Computed properties of Pb3CdS4 (Pmmm)

The starting structure is that of PbS (Fm-3m), with 1/4 of the Pb replaced by Cd in one ordered arrangement.

Method
The geometry is from r2SCAN (VASP, 450 eV cutoff) under symmetry constraints. Single-point runs followed with the hybrid PBE0@PBE (GPAW). Values from PBE (GPAW) and the machine-learned potential SevenNet-0 follow a separate relaxation.

Computing times, on virtual CPUs of a shared server
Method | k-points | One run
r2SCAN (VASP) | 7×5×3 | not given
r2SCAN (GPAW) | 7×5×3 | 6.2 min on 8 CPUs
PBE (GPAW) | 7×5×3 | 3.2 min on 2 CPUs
rSCAN (VASP) | 7×5×3 | not given
PBE0@PBE (GPAW) | 4×3×2 | 4.6 min on 2 CPUs
SevenNet-0 | n/a | under 1 s on 1 CPU
One run is the wall time to compute the 8-atom cell from scratch, at fixed geometry with those k-points, plus any analysis of its bands, orbitals and charges, which differs between methods.

The PBE0@PBE k-mesh misses a band edge, which was reached by a step of 0.41 eV along the r2SCAN bands. Spin-orbit coupling is left out of the properties listed below, though the crystal holds Pb. The formation energy's elemental references include the S8 molecule.

Properties
Property | Method and value
Band gap (eV) | r2SCAN gives 0.33, PBE0@PBE gives 1.21, PBE gives 0.10
Formation energy (eV/atom) | r2SCAN gives −0.657, PBE gives −0.517, SevenNet-0 gives −0.519
Volume per atom (Å³) | r2SCAN gives 25.08, PBE gives 25.43, SevenNet-0 gives 25.52
Bulk modulus (GPa) | SevenNet-0 gives 54
Harmonic-mean electron mass (m_e) | r2SCAN gives 0.300
Harmonic-mean hole mass (m_e) | r2SCAN gives 0.12

In r2SCAN the gap is indirect; the valence edge is mainly S p and Pb s; the conduction edge is mainly Cd s and Pb p.

Stability
At 0 K, PBE finds it unstable, with imaginary vibration at the zone centre (down to 55i cm⁻¹).

Structure
The crystal is orthorhombic, Pmmm (No. 47), with a = 4.110 Å, b = 5.889 Å, c = 8.289 Å. Its sites are S 1e (0, 1/2, 0), 2s (1/2, 0, 0.273), 1g (0, 1/2, 1/2); Cd 1c (0, 0, 1/2); Pb 1a (0, 0, 0), 2t (1/2, 1/2, 0.256). Cd has 6 S at 2.78 to 2.94 Å; Pb has 6 S at 2.88 to 3.06 Å.